Computed properties of Pt2CuZn (I4/mmm)

The starting structure is a calculated one from the Alexandria database (agm003186458).

How was it computed?
r2SCAN: meta-GGA DFT (our DFT code), gave the structure
PBEsol: plane-wave DFT (our DFT code), relaxed for itself

Computing times, on virtual CPUs of a shared AMD EPYC server
Method | k-points | One run
r2SCAN (our DFT code) | 13×13×13 | 42 s on 1 CPU
PBEsol (our DFT code) | 13×13×13 | 24 s on 1 CPU
OFR2 (VASP) | 13×13×13 | not given
r2SCAN+SOC (our DFT code) | 13×13×13 | 68 s on 2 CPUs
HSE06 (our DFT code) | 11×11×11 | 43 s on 8 CPUs
HSE12s (our DFT code) | 11×11×11 | 52 s on 8 CPUs
One run is the wall time to compute the 4-atom cell from scratch, at fixed geometry with those k-points, plus any analysis of its bands, orbitals and charges, which differs between methods.

The plasma energy is the unscreened one, from the bands' slopes on the Fermi surface, which was sampled on a fine grid of its own, and not on the k-mesh. It is not the plasmon's energy, which is shifted by transitions between bands. Among metals that have been measured, Drude fits to optical data mostly come within 10% of such values for simple and noble metals. They are up to about 40% lower for transition metals and their compounds, and lower still for strongly correlated ones. The mean over directions is a root mean square. Spin-orbit coupling can matter with Pt: in tests on metals with 5d elements, it lowered the plasma energy by 5% typically and 17% at most. The resistivity is only the part that phonons cause in a perfect, ordered crystal, by the Boltzmann equation with harmonic phonons and no thermal expansion. In tests, half of 74 compounds measured 1.1 to 2 times r2SCAN's value, or 1.2 to 2.1 times PBEsol's, in part from their defects. A quarter measured more, carbides often several times as much, and a few about a third less than was computed. Spin-orbit coupling is left out, and can matter with Pt: in tests with Ta, W, Re, Ir and Pt, leaving it out put the resistivity 4 to 36% low. The mean over directions is the inverse of the mean conductivity, and is near a polycrystal's value.

Where are the atoms?
The crystal is tetragonal (I4/mmm). Its primitive cell in POSCAR format:
Pt2CuZn
1.0
-1.9869 1.9869 3.4934
1.9869 -1.9869 3.4934
1.9869 1.9869 -3.4934
Cu Zn Pt
1 1 2
Direct
0 0 0
0.5 0.5 0
0.75 0.25 0.5
0.25 0.75 0.5

What is known of its stability?
At 0 K, r2SCAN finds no imaginary vibration in a supercell of 500 atoms.

What does the calculation predict?
Property | r2SCAN | PBEsol
Formation energy (eV/atom) | −0.419 | −0.367
Volume per atom (Å³) | 13.79 | 13.59
Resistivity from phonons at 300 K (mean over directions), in μΩ cm | 3.77 | 3.82
Drude plasma energy (mean over directions), in eV | 7.15 | 6.98

It has no band gap in r2SCAN. It has none in HSE06 or HSE12s either.